Relaxed structures: TaWMoP3

In TaWMoP3, every W atom was replaced by Nb or Re. Each began in the structure of TaWMoP3, and the atoms and the lattice relaxed within its symmetry.

TaWMoP3 (Amm2), relaxed in rVV10 (VASP):
{"group": "Amm2", "cell": {"a": 3.257, "b": 3.3, "c": 17.193}, "sites": [["Mo", "2a", 0, 0, 0.664], ["P", "2b", 0.5, 0, 0.1117], ["P", "2b", 0.5, 0, 0.4468], ["P", "2b", 0.5, 0, 0.7752], ["Ta", "2a", 0, 0, 0.3336], ["W", "2a", 0, 0, 0.002]]}

TaWMoP3 (Amm2), relaxed in optB88-vdW (SIESTA):
{"group": "Amm2", "cell": {"a": 3.253, "b": 3.288, "c": 17.128}, "sites": [["Mo", "2a", 0, 0, 0.6642], ["P", "2b", 0.5, 0, 0.1116], ["P", "2b", 0.5, 0, 0.4464], ["P", "2b", 0.5, 0, 0.7756], ["Ta", "2a", 0, 0, 0.3335], ["W", "2a", 0, 0, 0.0019]]}

TaNbMoP3 (Amm2), relaxed in optB88-vdW (SIESTA):
{"group": "Amm2", "cell": {"a": 3.299, "b": 3.308, "c": 17.274}, "sites": [["Mo", "2a", 0, 0, 0.6663], ["Nb", "2a", 0, 0, 0.0022], ["P", "2b", 0.5, 0, 0.1139], ["P", "2b", 0.5, 0, 0.4436], ["P", "2b", 0.5, 0, 0.7759], ["Ta", "2a", 0, 0, 0.3314]]}

TaReMoP3 (Amm2), relaxed in rVV10 (VASP):
{"group": "Amm2", "cell": {"a": 3.225, "b": 3.306, "c": 17.166}, "sites": [["Mo", "2a", 0, 0, 0.6637], ["P", "2b", 0.5, 0, 0.1116], ["P", "2b", 0.5, 0, 0.4474], ["P", "2b", 0.5, 0, 0.7755], ["Re", "2a", 0, 0, 0.0011], ["Ta", "2a", 0, 0, 0.334]]}

TaReMoP3 (Amm2), relaxed in optB88-vdW (SIESTA):
{"group": "Amm2", "cell": {"a": 3.221, "b": 3.292, "c": 17.085}, "sites": [["Mo", "2a", 0, 0, 0.6638], ["P", "2b", 0.5, 0, 0.1115], ["P", "2b", 0.5, 0, 0.4471], ["P", "2b", 0.5, 0, 0.7759], ["Re", "2a", 0, 0, 0.001], ["Ta", "2a", 0, 0, 0.3341]]}
